Relaxed structures: C51H33Cl3O4S4

Hydrostatic pressure was applied to C51H33Cl3O4S4. The atoms and the lattice relaxed at each pressure.

C51H33Cl3O4S4 (P1), relaxed in rVV10 (our DFT code):
95
Lattice="8.8491 0.0212 0.051 -2.5951 8.9101 -0.0245 -1.6403 -3.3516 12.8419" pbc="T T T"
H 2.068 4.393 0.431
H 4.822 8.631 0.718
C 6.564 2.355 1.137
H -0.958 4.044 1.131
H 3.412 2.628 1.212
H 6.079 6.574 1.25
C 4.317 7.816 1.237
C 4.851 0.387 1.283
C 5.027 6.651 1.53
C 2.962 7.967 1.605
C 2.855 1.85 1.734
O -0.041 6.058 1.666
C 7.281 3.388 1.777
C 3.446 0.58 1.886
C 5.727 1.512 1.883
H 1.15 3.107 2.106
C 1.586 2.117 2.232
C 4.405 5.594 2.213
C 2.369 6.887 2.276
H 4.966 4.696 2.466
C 2.704 -0.387 2.568
C 3.072 5.711 2.592
S 0.647 6.848 2.7
C 0.861 1.125 2.908
C 1.422 -0.131 3.088
C -1.639 3.536 3.105
H 2.58 4.917 3.156
H -0.135 1.345 3.287
C 5.683 1.692 3.277
H 0.888 -0.915 3.626
H -1.073 4.338 3.579
H 5.05 1.029 3.867
C 6.415 2.688 3.918
H 4.394 7.829 4.05
O 0.486 6.417 4.089
H 6.359 2.794 5
O 1.896 3.768 5.057
C 7.078 -1.137 5.158
H -0.636 0.66 5.249
H 3.3 5.954 5.339
H 3.978 2.163 5.61
C -1.077 -0.17 5.801
C 3.881 6.724 5.847
H -0.261 5.28 5.863
H 4.975 -0.104 5.968
C 3.428 1.383 6.136
C 3.977 0.125 6.336
S 1.636 3.34 6.433
C -0.778 4.5 6.422
H -2.644 5.558 6.529
C 2.141 1.659 6.622
C -0.102 3.315 6.759
C -2.109 4.649 6.793
C 3.233 -0.849 7.016
H 3.661 -1.84 7.166
C -0.912 -0.206 7.198
C 4.019 6.674 7.228
C 1.371 0.706 7.299
C -0.725 2.256 7.433
C 1.954 -0.563 7.485
C 6.09 3.637 7.538
O 2.263 4.13 7.505
C -0.061 0.92 7.831
C -2.076 2.439 7.786
H 5.045 3.743 7.832
H 3.561 5.855 7.782
C 7.373 -1.266 7.941
H 1.388 -1.333 8.01
H 6.254 1.659 8.362
H 0.075 5.691 8.678
C 0.021 0.895 9.378
H 0.983 2.831 9.415
S -1.234 -1.617 9.6
H 4.464 -1.796 9.679
Cl 3.975 1.221 9.71
C 0.163 5.794 9.758
C 0.619 1.997 10.016
C -0.427 -0.164 10.188
H -1.55 4.539 10.186
C 3.773 -2.338 10.327
Cl 3.701 4.021 10.614
C -0.74 5.138 10.6
C 4.242 2.371 11.053
C 0.766 2.062 11.4
Cl -2.9 2.362 11.524
C -0.253 -0.116 11.585
C 3.917 -2.224 11.724
H 3.631 2.035 11.892
H 1.208 2.946 11.858
C -0.582 5.233 11.981
H -0.6 -0.954 12.191
C 0.33 0.992 12.19
S 5.224 -1.158 12.25
C 3.051 -2.922 12.584
H -1.274 4.688 12.625

C51H33Cl3O4S4 (P1), at 2 GPa, relaxed in rVV10 (VASP):
95
Lattice="8.5306 0.057 0.0567 -2.4646 8.7139 0.0035 -1.5835 -3.2452 12.302" pbc="T T T"
H 2.041 4.226 0.63
H 4.878 8.541 0.742
H -0.76 4.063 1.025
C 6.454 2.409 1.058
C 4.75 0.453 1.231
H 6.12 6.459 1.228
C 4.359 7.707 1.213
H 3.384 2.729 1.334
O -0.006 6.009 1.455
C 5.061 6.531 1.48
C 2.996 7.841 1.55
C 7.162 3.451 1.685
C 5.627 1.57 1.812
C 2.808 1.934 1.804
C 3.369 0.648 1.869
C 4.419 5.453 2.108
C 2.387 6.744 2.173
C 1.546 2.195 2.315
H 1.126 3.195 2.258
H 4.967 4.547 2.345
C 2.615 -0.337 2.503
C 3.081 5.561 2.465
S 0.667 6.708 2.555
C 0.797 1.176 2.917
C 1.337 -0.094 3.035
C -1.457 3.585 3.003
H 2.581 4.758 3.004
C 5.579 1.757 3.2
H -0.199 1.395 3.289
H 0.793 -0.899 3.529
H -0.911 4.402 3.469
H 4.959 1.085 3.788
C 6.288 2.774 3.829
H 4.252 7.58 3.798
O 0.471 6.182 3.902
C 6.77 -1.173 4.877
H 6.215 2.889 4.904
O 1.883 3.825 4.884
H -0.674 0.619 4.966
H 3.111 5.733 5.101
H 3.881 2.176 5.301
C 7.423 -0.158 5.567
H 4.859 -0.114 5.558
C 3.682 6.512 5.603
H -0.289 5.272 5.658
C 3.337 1.378 5.802
C 3.872 0.109 5.945
S 1.579 3.314 6.218
C -0.815 4.483 6.191
C 2.062 1.639 6.317
H -2.663 5.547 6.297
C -0.153 3.285 6.495
C 3.13 -0.886 6.591
C -2.145 4.63 6.55
H 1.09 6.831 6.691
C -0.96 -0.235 6.904
C 1.296 0.671 6.968
C 3.795 6.489 6.987
C 1.863 -0.61 7.091
C -0.788 2.215 7.135
C 5.716 3.637 7.255
O 2.174 4.023 7.357
C -0.118 0.888 7.525
C -2.144 2.388 7.467
H 4.666 3.738 7.53
H 3.34 5.676 7.546
H 1.294 -1.393 7.589
C 7.035 -1.265 7.66
H 5.856 1.627 8.005
H 0.118 5.609 8.15
H 4.386 -1.683 9.081
C -0.018 0.863 9.063
H 0.8 2.863 9.106
C 0.202 5.736 9.223
S -1.125 -1.713 9.268
Cl 3.686 1.184 9.335
C 3.694 -2.202 9.742
C 0.507 1.999 9.699
H -1.536 4.529 9.666
C -0.371 -0.24 9.86
C -0.717 5.118 10.072
Cl 3.457 3.986 10.236
C 4.057 2.353 10.63
Cl -2.734 2.352 10.93
C 3.846 -2.071 11.134
C 0.671 2.052 11.081
C -0.16 -0.209 11.25
H 3.532 2.016 11.527
H 1.049 2.959 11.548
C -0.559 5.237 11.451
S 5.171 -1.031 11.645
H -0.422 -1.08 11.85
C 0.345 0.936 11.855
C 2.968 -2.741 12.004
H -1.259 4.716 12.104
